Pb3SnZr2O9 (Cmmm)

Pb3SnZr2O9 was modelled from Pb3HfZr2O9 (Cmmm; itself made from PbZrO3 by substitution) by replacing Hf by Sn.

How was it computed?
The geometry is from r2SCAN (VASP, 520 eV cutoff) under symmetry constraints. Single-point runs followed with the hybrid HSE06@PBE (GPAW). Values from PBEsol (VASP) follow a separate relaxation.

Computing times, on virtual CPUs of a shared server
Method | k-points | One run
r2SCAN (VASP) | 5×5×7 | not given
r2SCAN (GPAW) | 5×5×7 | 63 min on 8 CPUs
PBEsol (VASP) | 5×5×7 | not given
LAK (VASP) | 5×5×7 | not given
HSE06@PBE (GPAW) | 3×3×4 | 10 min on 8 CPUs
One run is the wall time to compute the 15-atom cell from scratch, at fixed geometry with those k-points, plus any analysis of its bands, orbitals and charges, which differs between methods.

A machine-learned potential finds that this structure, once disturbed, distorts and gains at least 33 meV per atom. The HSE06@PBE k-mesh misses a band edge, which was reached by a step of 0.48 eV along the r2SCAN bands. Spin-orbit coupling is left out of the properties listed below, though the crystal holds Pb.

What does the calculation predict?
Band gap (eV): r2SCAN gives 3.04, HSE06@PBE gives 3.72, PBEsol gives 2.51
Formation energy (eV/atom): r2SCAN gives −2.351, PBEsol gives −2.187
Volume per atom (Å³): r2SCAN gives 14.18, PBEsol gives 14.03

In r2SCAN the valence edge is mainly O p; the conduction edge is mainly Pb p.

What is known of its stability?
At 0 K, the machine-learned potential MACE-MPA-0 finds it unstable, with imaginary vibration at the zone centre (down to 130i cm⁻¹).

Where are the atoms?
The crystal is orthorhombic (Cmmm). Its primitive cell in extended XYZ format, in Å:
15
Lattice="2.9254 -8.7942 0 2.9254 8.7942 0 0 0 4.1336" pbc="T T T"
O 2.925 2.745 2.067
O 4.436 1.458 0
O 1.463 -4.397 0
O 2.925 -2.745 2.067
O 1.463 4.397 0
O 4.436 -1.458 0
O 0 0 2.067
O 1.414 -1.458 0
O 1.414 1.458 0
Zr 2.925 2.958 0
Zr 2.925 -2.958 0
Sn 0 0 0
Pb 2.925 -6.083 2.067
Pb 2.925 6.083 2.067
Pb 2.925 0 2.067